Relaxed structures: Pt5Se8Te2

One point defect at a time was put into Pt5Se8Te2: Se vacancy (site 4 of 4); Se-on-Pt antisite (site 1 of 3); Se-on-Pt antisite (site 2 of 3). The perfect cell has 45 atoms. Its lattice was held, and the atoms relaxed.

Pt5Se8Te2 (P-3m1), relaxed in rVV10:
{"group": "P-3m1", "cell": {"a": 3.894, "c": 25.791}, "sites": [["Pt", "1a", 0, 0, 0], ["Pt", "2c", 0, 0, 0.2087], ["Pt", "2c", 0, 0, 0.4031], ["Se", "2d", "1/3", "2/3", 0.05], ["Se", "2d", "1/3", "2/3", 0.2603], ["Se", "2d", "1/3", "2/3", 0.4528], ["Se", "2d", "1/3", "2/3", 0.6467], ["Te", "2d", "1/3", "2/3", 0.848]]}

A neutral Se vacancy (site 4 of 4) in Pt5Se8Te2 (P-3m1), 45-atom cell, relaxed in r2SCAN+D3(BJ) (doubtful):
{"group": "P31m", "cell": {"a": 6.581, "c": 25.823}, "sites": [["Pt", "3c", 0, 0.6651, 0.2131], ["Pt", "3c", 0, 0.6656, 0.5945], ["Pt", "3c", 0, 0.666, 0.0006], ["Pt", "3c", 0, 0.6664, 0.7881], ["Pt", "3c", 0, 0.6678, 0.4028], ["Se", "1a", 0, 0, 0.05], ["Se", "1a", 0, 0, 0.2664], ["Se", "1a", 0, 0, 0.6423], ["Se", "2b", "1/3", "2/3", 0.0495], ["Se", "2b", "1/3", "2/3", 0.2632], ["Se", "2b", "1/3", "2/3", 0.451], ["Se", "2b", "1/3", "2/3", 0.6432], ["Se", "3c", 0, 0.3175, 0.3567], ["Se", "3c", 0, 0.3312, 0.5453], ["Se", "3c", 0, 0.3327, 0.9516], ["Se", "3c", 0, 0.3335, 0.7375], ["Te", "1a", 0, 0, 0.8438], ["Te", "2b", "1/3", "2/3", 0.8439], ["Te", "3c", 0, 0.3312, 0.1574]]}

A neutral Se vacancy (site 4 of 4) in Pt5Se8Te2 (P-3m1), 45-atom cell, relaxed in rVV10:
{"group": "P31m", "cell": {"a": 6.745, "c": 25.791}, "sites": [["Pt", "3c", 0, 0.6647, 0.2106], ["Pt", "3c", 0, 0.6656, 0.5953], ["Pt", "3c", 0, 0.6658, 0.0003], ["Pt", "3c", 0, 0.6664, 0.7903], ["Pt", "3c", 0, 0.6683, 0.4028], ["Se", "1a", 0, 0, 0.0509], ["Se", "1a", 0, 0, 0.2654], ["Se", "1a", 0, 0, 0.644], ["Se", "2b", "1/3", "2/3", 0.0503], ["Se", "2b", "1/3", "2/3", 0.2617], ["Se", "2b", "1/3", "2/3", 0.4515], ["Se", "2b", "1/3", "2/3", 0.645], ["Se", "3c", 0, 0.3154, 0.3556], ["Se", "3c", 0, 0.332, 0.5451], ["Se", "3c", 0, 0.3325, 0.9503], ["Se", "3c", 0, 0.3336, 0.7387], ["Te", "1a", 0, 0, 0.847], ["Te", "2b", "1/3", "2/3", 0.847], ["Te", "3c", 0, 0.3304, 0.154]]}

A neutral Se-on-Pt antisite (site 1 of 3) in Pt5Se8Te2 (P-3m1), 45-atom cell, relaxed in r2SCAN+D3(BJ) (doubtful):
{"group": "P31m", "cell": {"a": 6.581, "c": 25.823}, "sites": [["Pt", "1a", 0, 0, 0.4069], ["Pt", "1a", 0, 0, 0.5977], ["Pt", "1a", 0, 0, 0.7895], ["Pt", "1a", 0, 0, 0.9963], ["Pt", "2b", "1/3", "2/3", 0.2101], ["Pt", "2b", "1/3", "2/3", 0.406], ["Pt", "2b", "1/3", "2/3", 0.5977], ["Pt", "2b", "1/3", "2/3", 0.7893], ["Pt", "2b", "1/3", "2/3", 0.996], ["Se", "1a", 0, 0, 0.2138], ["Se", "3c", 0, 0.3334, 0.6463], ["Se", "3c", 0, 0.334, 0.4547], ["Se", "3c", 0, 0.3348, 0.0455], ["Se", "3c", 0, 0.3604, 0.2644], ["Se", "3c", 0, 0.6667, 0.5491], ["Se", "3c", 0, 0.6669, 0.7389], ["Se", "3c", 0, 0.6677, 0.9475], ["Se", "3c", 0, 0.6681, 0.3572], ["Te", "3c", 0, 0.3337, 0.845], ["Te", "3c", 0, 0.6622, 0.1505]]}

A neutral Se-on-Pt antisite (site 1 of 3) in Pt5Se8Te2 (P-3m1), 45-atom cell, relaxed in rVV10:
{"group": "P31m", "cell": {"a": 6.745, "c": 25.791}, "sites": [["Pt", "1a", 0, 0, 0.406], ["Pt", "1a", 0, 0, 0.5977], ["Pt", "1a", 0, 0, 0.7907], ["Pt", "1a", 0, 0, 0.9972], ["Pt", "2b", "1/3", "2/3", 0.2088], ["Pt", "2b", "1/3", "2/3", 0.4053], ["Pt", "2b", "1/3", "2/3", 0.5976], ["Pt", "2b", "1/3", "2/3", 0.7906], ["Pt", "2b", "1/3", "2/3", 0.9969], ["Se", "1a", 0, 0, 0.2126], ["Se", "3c", 0, 0.3334, 0.6472], ["Se", "3c", 0, 0.3338, 0.4548], ["Se", "3c", 0, 0.3349, 0.0475], ["Se", "3c", 0, 0.3611, 0.2642], ["Se", "3c", 0, 0.6665, 0.548], ["Se", "3c", 0, 0.6668, 0.7392], ["Se", "3c", 0, 0.6675, 0.3554], ["Se", "3c", 0, 0.6677, 0.9475], ["Te", "3c", 0, 0.3337, 0.8472], ["Te", "3c", 0, 0.6599, 0.1482]]}

A neutral Se-on-Pt antisite (site 2 of 3) in Pt5Se8Te2 (P-3m1), 45-atom cell, relaxed in r2SCAN+D3(BJ) (doubtful):
{"group": "P-31m", "cell": {"a": 6.581, "c": 25.823}, "sites": [["Pt", "2c", "1/3", "2/3", 0], ["Pt", "2e", 0, 0, 0.211], ["Pt", "2e", 0, 0, 0.4036], ["Pt", "4h", "1/3", "2/3", 0.2104], ["Pt", "4h", "1/3", "2/3", 0.4036], ["Se", "1a", 0, 0, 0], ["Se", "6k", 0, 0.3333, 0.4522], ["Se", "6k", 0, 0.3335, 0.6451], ["Se", "6k", 0, 0.3337, 0.2611], ["Se", "6k", 0, 0.3495, 0.0529], ["Te", "6k", 0, 0.3324, 0.8453]]}

A neutral Se-on-Pt antisite (site 2 of 3) in Pt5Se8Te2 (P-3m1), 45-atom cell, relaxed in rVV10:
{"group": "P-31m", "cell": {"a": 6.745, "c": 25.791}, "sites": [["Pt", "2c", "1/3", "2/3", 0], ["Pt", "2e", 0, 0, 0.2105], ["Pt", "2e", 0, 0, 0.4035], ["Pt", "4h", "1/3", "2/3", 0.2097], ["Pt", "4h", "1/3", "2/3", 0.4035], ["Se", "1a", 0, 0, 0], ["Se", "6k", 0, 0.3334, 0.4531], ["Se", "6k", 0, 0.3336, 0.6462], ["Se", "6k", 0, 0.3339, 0.2613], ["Se", "6k", 0, 0.3502, 0.0539], ["Te", "6k", 0, 0.3322, 0.847]]}
